Relaxed structures: NbSSe

Sheets with different numbers of (0001) layers were taken from layered NbSSe, stacked as in the bulk. Each sheet stands free in vacuum, and its atoms and in-plane lattice relaxed.

A sheet of NbSSe (P63mc), 1 layer, relaxed in PBE+D3(BJ):
3
Lattice="3.3773 0 0 -1.6887 2.9248 0 0 0 16.2453" pbc="T T F"
S 1.689 0.975 6.502
Nb 0 1.95 8.01
Se 1.689 0.975 9.745

A sheet of NbSSe (P63mc), 2 layers, relaxed in PBE+D3(BJ):
6
Lattice="3.3708 0 0 -1.6854 2.9192 0 0 0 22.4026" pbc="T T F"
S 1.685 0.973 6.494
Nb 0 1.946 8.007
Se 1.685 0.973 9.737
S 0 1.946 12.665
Nb 1.685 0.973 14.172
Se 0 1.946 15.91

A sheet of NbSSe (P63mc), 3 layers, relaxed in PBE+D3(BJ):
9
Lattice="3.3684 0 0 -1.6842 2.9171 0 0 0 28.5598" pbc="T T F"
S 1.684 0.972 6.49
Nb 0 1.945 8.005
Se 1.684 0.972 9.735
S 0 1.945 12.658
Nb 1.684 0.972 14.168
Se 0 1.945 15.9
S 1.684 0.972 18.825
Nb 0 1.945 20.332
Se 1.684 0.972 22.072
